Relaxed structures: Al2InGaTe3Se

Films of Al2InGaTe3Se with (010) faces were cut to different thicknesses. Each has the bulk's composition, and bare surfaces. Indices refer to the conventional cell of the ordered crystal (Immm). The in-plane lattice was held at the bulk's, and all atoms relaxed.

The (010) surface of Al2InGaTe3Se (Immm), 5.8 Å film, relaxed in r2SCAN (VASP):
16
Lattice="11.7041 0 0 0 5.8439 0 0 0 15.9214" pbc="T T F"
Te 0 0 6.179
Te 2.945 2.922 6.314
Te 8.759 2.922 6.314
Se 5.852 0 6.603
Ga 0 2.922 6.678
Al 3.046 0 6.814
Al 8.658 0 6.814
In 5.852 2.922 6.817
In 0 0 9.104
Al 2.806 2.922 9.108
Al 8.898 2.922 9.108
Ga 5.852 0 9.244
Se 0 2.922 9.318
Te 2.907 0 9.608
Te 8.797 0 9.608
Te 5.852 2.922 9.743

The (010) surface of Al2InGaTe3Se (Immm), 5.8 Å film, relaxed in PBEsol (GPAW):
16
Lattice="11.5824 0 0 0 5.7856 0 0 0 15.9214" pbc="T T F"
Te 0 0 6.219
Te 2.883 2.893 6.312
Te 8.699 2.893 6.312
Se 5.791 0 6.552
Ga 0 2.893 6.746
Al 2.993 0 6.825
Al 8.589 0 6.825
In 5.791 2.893 6.787
In 0 0 9.134
Al 2.798 2.893 9.096
Al 8.784 2.893 9.096
Ga 5.791 0 9.175
Se 0 2.893 9.369
Te 2.908 0 9.609
Te 8.674 0 9.609
Te 5.791 2.893 9.702

The (010) surface of Al2InGaTe3Se (Immm), 8.8 Å film, relaxed in r2SCAN (VASP):
24
Lattice="11.7041 0 0 0 5.8439 0 0 0 18.8429" pbc="T T F"
Te 0 0 6.293
Te 2.891 2.922 6.333
Te 8.813 2.922 6.333
Se 5.852 0 6.369
In 5.852 2.922 6.405
Al 3.121 0 6.587
Al 8.583 0 6.587
Ga 0 2.922 6.703
In 0 0 9.421
Te 2.951 0 9.421
Ga 5.852 0 9.421
Te 8.753 0 9.421
Se 0 2.922 9.421
Al 2.883 2.922 9.421
Te 5.852 2.922 9.421
Al 8.821 2.922 9.421
Ga 0 2.922 12.14
Al 3.121 0 12.255
Al 8.583 0 12.255
In 5.852 2.922 12.438
Te 0 0 12.549
Se 5.852 0 12.474
Te 2.891 2.922 12.51
Te 8.813 2.922 12.51

The (010) surface of Al2InGaTe3Se (Immm), 8.8 Å film, relaxed in PBEsol (GPAW):
24
Lattice="11.5824 0 0 0 5.7856 0 0 0 18.8429" pbc="T T F"
Te 0 0 6.303
Se 5.791 0 6.431
Te 2.845 2.893 6.372
In 5.791 2.893 6.443
Te 8.737 2.893 6.372
Al 3.053 0 6.609
Al 8.529 0 6.609
Ga 0 2.893 6.726
In 0 0 9.421
Te 2.93 0 9.421
Ga 5.791 0 9.421
Te 8.652 0 9.421
Se 0 2.893 9.421
Al 2.835 2.893 9.421
Te 5.791 2.893 9.421
Al 8.747 2.893 9.421
Ga 0 2.893 12.117
Al 3.053 0 12.234
Al 8.529 0 12.234
Se 5.791 0 12.412
In 5.791 2.893 12.4
Te 0 0 12.54
Te 2.845 2.893 12.471
Te 8.737 2.893 12.471

The (010) surface of Al2InGaTe3Se (Immm), 11.7 Å film, relaxed in r2SCAN (VASP):
32
Lattice="11.7041 0 0 0 5.8439 0 0 0 21.7643" pbc="T T F"
Te 0 0 6.059
Te 2.892 2.922 6.137
Te 8.812 2.922 6.137
Se 5.852 0 6.321
In 5.852 2.922 6.396
Al 3.005 0 6.573
Al 8.699 0 6.573
Ga 0 2.922 6.554
Ga 5.852 0 8.98
Al 2.827 2.922 8.984
Al 8.877 2.922 8.984
In 0 0 9.146
Se 0 2.922 9.171
Te 2.964 0 9.355
Te 8.74 0 9.355
Te 5.852 2.922 9.383
Te 0 0 12.381
Te 2.888 2.922 12.41
Te 8.816 2.922 12.41
Se 5.852 0 12.593
In 5.852 2.922 12.619
Al 3.025 0 12.781
Al 8.679 0 12.781
Ga 0 2.922 12.784
Ga 5.852 0 15.21
Al 2.847 2.922 15.192
Al 8.857 2.922 15.192
In 0 0 15.369
Se 0 2.922 15.443
Te 2.96 0 15.628
Te 8.744 0 15.628
Te 5.852 2.922 15.706

The (010) surface of Al2InGaTe3Se (Immm), 11.7 Å film, relaxed in PBEsol (GPAW):
32
Lattice="11.5824 0 0 0 5.7856 0 0 0 21.7643" pbc="T T F"
Te 0 0 6.168
Te 2.849 2.893 6.275
Te 8.733 2.893 6.275
Se 5.791 0 6.427
In 5.791 2.893 6.511
Al 2.996 0 6.683
Al 8.586 0 6.683
Ga 0 2.893 6.699
Ga 5.791 0 9.125
Al 2.805 2.893 9.139
Al 8.778 2.893 9.139
In 0 0 9.17
Se 0 2.893 9.318
Te 5.791 2.893 9.447
Te 2.942 0 9.463
Te 8.64 0 9.463
Te 0 0 12.317
Te 2.849 2.893 12.302
Te 8.733 2.893 12.302
Se 5.791 0 12.446
Al 2.986 0 12.625
Al 8.596 0 12.625
Ga 0 2.893 12.639
In 5.791 2.893 12.594
Ga 5.791 0 15.065
Al 2.795 2.893 15.082
Al 8.787 2.893 15.082
In 0 0 15.253
Se 0 2.893 15.338
Te 2.942 0 15.49
Te 8.64 0 15.49
Te 5.791 2.893 15.597

The (010) surface of Al2InGaTe3Se (Immm), 14.6 Å film, relaxed in r2SCAN (VASP):
40
Lattice="11.7041 0 0 0 5.8439 0 0 0 24.6857" pbc="T T F"
Te 0 0 6.286
Se 5.852 0 6.295
In 5.852 2.922 6.337
Te 2.867 2.922 6.35
Te 8.837 2.922 6.35
Al 3.174 0 6.615
Al 8.53 0 6.615
Ga 0 2.922 6.745
In 0 0 9.264
Al 2.894 2.922 9.255
Te 5.852 2.922 9.331
Al 8.811 2.922 9.255
Te 2.969 0 9.412
Te 8.735 0 9.412
Se 0 2.922 9.371
Ga 5.852 0 9.47
Te 0 0 12.343
Al 3.038 0 12.343
Se 5.852 0 12.343
Al 8.666 0 12.343
Ga 0 2.922 12.343
Te 2.879 2.922 12.343
In 5.852 2.922 12.343
Te 8.826 2.922 12.343
Ga 5.852 0 15.216
Te 2.969 0 15.274
Te 8.735 0 15.274
Se 0 2.922 15.315
In 0 0 15.421
Al 2.894 2.922 15.431
Te 5.852 2.922 15.355
Al 8.811 2.922 15.431
Ga 0 2.922 17.941
Al 3.174 0 18.071
Al 8.53 0 18.071
Te 2.867 2.922 18.335
In 5.852 2.922 18.348
Te 8.837 2.922 18.335
Te 0 0 18.399
Se 5.852 0 18.391

The (010) surface of Al2InGaTe3Se (Immm), 14.6 Å film, relaxed in PBEsol (GPAW):
40
Lattice="11.5824 0 0 0 5.7856 0 0 0 24.6857" pbc="T T F"
Te 0 0 6.337
Se 5.791 0 6.437
Te 2.819 2.893 6.405
In 5.791 2.893 6.394
Te 8.763 2.893 6.405
Al 3.061 0 6.672
Al 8.521 0 6.672
Ga 0 2.893 6.816
In 0 0 9.309
Ga 5.791 0 9.305
Al 2.841 2.893 9.309
Al 8.742 2.893 9.309
Se 0 2.893 9.445
Te 5.791 2.893 9.355
Te 2.948 0 9.455
Te 8.635 0 9.455
Te 0 0 12.343
Al 3.053 0 12.343
Se 5.791 0 12.343
Al 8.529 0 12.343
Ga 0 2.893 12.343
Te 2.841 2.893 12.343
In 5.791 2.893 12.343
Te 8.742 2.893 12.343
Te 2.948 0 15.231
Te 8.635 0 15.231
Se 0 2.893 15.241
Te 5.791 2.893 15.331
In 0 0 15.376
Ga 5.791 0 15.381
Al 2.841 2.893 15.377
Al 8.742 2.893 15.377
Ga 0 2.893 17.87
Al 3.061 0 18.014
Al 8.521 0 18.014
Se 5.791 0 18.249
Te 0 0 18.348
Te 2.819 2.893 18.281
In 5.791 2.893 18.292
Te 8.763 2.893 18.281
